Relaxed structures: Ni2SeS

Films of Ni2SeS with (11-20) faces were cut to different thicknesses. Each has the bulk's composition, and bare surfaces. The in-plane lattice was held at the bulk's, and all atoms relaxed.

The (11-20) surface of Ni2SeS (P-6m2), 7.1 Å film, relaxed in PBE (Quantum ESPRESSO):
16
Lattice="5.2463 0 0 0 6.1819 0 0 0 18.3532" pbc="T T F"
Se 0 1.545 5.414
S 2.623 4.636 5.729
Ni 1.341 0.001 6.645
Ni 3.906 0.001 6.645
Ni 1.341 3.09 6.645
Ni 3.906 3.09 6.645
S 2.623 1.546 7.57
Se 0 4.636 7.879
Se 0 1.545 10.474
S 2.623 4.636 10.783
Ni 1.341 3.092 11.708
Ni 3.906 3.092 11.708
Ni 1.341 6.181 11.708
Ni 3.906 6.181 11.708
S 2.623 1.546 12.624
Se 0 4.636 12.939
